Relaxed structures: SnGeN2

Films of SnGeN2 with (010) faces were cut to different thicknesses. Each has the bulk's composition, and bare surfaces. Indices refer to the conventional cell of the ordered crystal (Ima2). The in-plane lattice was held at the bulk's, and all atoms relaxed.

The (010) surface of SnGeN2 (Ima2), 3.8 Å film, relaxed in r2SCAN (VASP):
8
Lattice="5.0903 0 0 0 5.6646 0 0 0 15.2142" pbc="T T F"
Sn 3.945 1.416 6.48
N 3.123 4.248 6.728
Ge 1.433 4.248 7.068
N 0.407 0 7.607
N 0.407 2.832 7.607
Ge 1.433 1.416 8.146
N 3.123 1.416 8.487
Sn 3.945 4.248 8.734

The (010) surface of SnGeN2 (Ima2), 7.7 Å film, relaxed in r2SCAN (VASP):
16
Lattice="5.0903 0 0 0 5.6646 0 0 0 19.06" pbc="T T F"
Sn 3.941 1.416 6.575
N 3.156 4.248 6.673
Ge 1.487 4.248 7.133
N 0.447 0.036 7.573
N 0.447 2.796 7.573
Ge 1.209 1.416 8.628
Sn 4.088 4.248 8.562
N 3.04 1.416 8.706
N 0.495 1.416 10.354
Ge 3.754 1.416 10.432
Sn 1.543 4.248 10.498
N 2.992 0.036 11.487
N 2.992 2.796 11.487
Ge 4.033 4.248 11.927
N 0.611 4.248 12.387
Sn 1.396 1.416 12.485

The (010) surface of SnGeN2 (Ima2), 11.5 Å film, relaxed in r2SCAN (VASP):
24
Lattice="5.0903 0 0 0 5.6646 0 0 0 22.9058" pbc="T T F"
Sn 3.949 1.416 6.572
N 3.16 4.248 6.631
Ge 1.485 4.248 7.065
N 0.459 0.027 7.573
N 0.459 2.805 7.573
Ge 1.228 1.416 8.608
Sn 4.077 4.248 8.557
N 3.056 1.416 8.699
N 0.519 1.416 10.341
Ge 3.782 1.416 10.424
Sn 1.541 4.248 10.538
N 3.008 0 11.453
N 3.008 2.832 11.453
Sn 1.541 1.416 12.368
Ge 3.782 4.248 12.482
N 0.519 4.248 12.565
N 3.056 4.248 14.207
Sn 4.077 1.416 14.349
Ge 1.228 4.248 14.298
N 0.459 2.859 15.333
N 0.459 5.638 15.333
Ge 1.485 1.416 15.841
N 3.16 1.416 16.275
Sn 3.949 4.248 16.334
